Magnetic moments of Y5VCu5 (Cmcm)

The starting structure is that of Y5Co5Ga (Cmcm), with Ga replaced by V, and Co replaced by Cu.

VASP relaxed the atoms and the lattice in PBE, with PBE PAW potentials (V_pv, Cu, Y_sv), a 520 eV cutoff, Gaussian smearing of 0.1 eV and 8×8×1 k-points along the computed cell's own vectors. The spins are collinear and spin–orbit coupling is left out, so no moment has an orbital part. An atom's moment is the part within a sphere round it, so the atoms' moments needn't add up to the cell's. In a test, such moments on V to Ni lay typically 0.2 to 0.4 μB from measured ordered moments. In a test, a search of spin orders like the one below ended with antiparallel spins for three in four known antiferromagnets, and with parallel ones for seven in eight ferromagnets.

Computing times, on virtual CPUs of a shared server
Method | k-points | Work | Runs | Total CPU time
PBE (VASP) | 8×8×1 | 1 cell of 22 atoms, relaxed | 9 | 51 h
A total includes any relaxation, mostly from another method's geometry, and further runs for band edges, spin states, other properties or references, whose cells and meshes can differ.

The atoms moved far, or the cell changed much in shape, as it relaxed. So its bonds may not be those of the starting structure. The PBE formation energy is against the pure elements, each relaxed by the same method, and has no fitted corrections. In a test on known compounds, such values lay typically 0.05 eV per atom from measured enthalpies, and over 0.18 in one case of ten. It doesn't show whether the crystal is stable against other compounds.

The crystal is orthorhombic (Cmcm). Its 22-atom cell in POSCAR format:
Y5VCu5
1.0
1.9282 -5.1382 0
1.9282 5.1382 0
0 0 23.6346
V Cu Y
2 10 10
Direct
0 0 0
0 0 0.5
0.2674 0.7326 0.1569
0.592 0.408 0.9372
0.4094 0.5906 0.25
0.408 0.592 0.4372
0.5906 0.4094 0.75
0.408 0.592 0.0628
0.7326 0.2674 0.8431
0.7326 0.2674 0.6569
0.592 0.408 0.5628
0.2674 0.7326 0.3431
0.3021 0.6979 0.75
0.3036 0.6964 0.5617
0.9785 0.0215 0.3445
0.6979 0.3021 0.25
0.6964 0.3036 0.0617
0.0215 0.9785 0.8445
0.9785 0.0215 0.1555
0.6964 0.3036 0.4383
0.0215 0.9785 0.6555
0.3036 0.6964 0.9383

Spin moments in μB, in the same order of atoms:
PBE: 2.26 −2.26 0.01 0.07 0.00 −0.07 0.00 0.07 0.01 −0.01 −0.07 −0.01 0.00 −0.07 0.00 0.00 0.07 0.00 0.00 −0.07 0.00 0.07

Net spin moment of the 22-atom cell: PBE gives 0.00 μB
Formation energy: PBE gives −0.138 eV/atom
Volume: PBE gives 21.29 Å³ per atom

In PBE the state given has antiparallel spins that cancel, and no gap or one of under 0.1 eV. Its spins started with sizes of 2.5 μB on V. The crystal was first relaxed from a start with parallel spins, and one other pattern of signs was then tried at that geometry. That lay 8 meV per atom of V below the first state, so it was relaxed in its turn and is the one given. The first had parallel spins, with a net moment of 6.58 μB for this cell. So small a difference leaves the true order open. The relaxation kept the symmetry of the atoms and their starting spins. Any distortions of under 0.02 Å were then averaged out.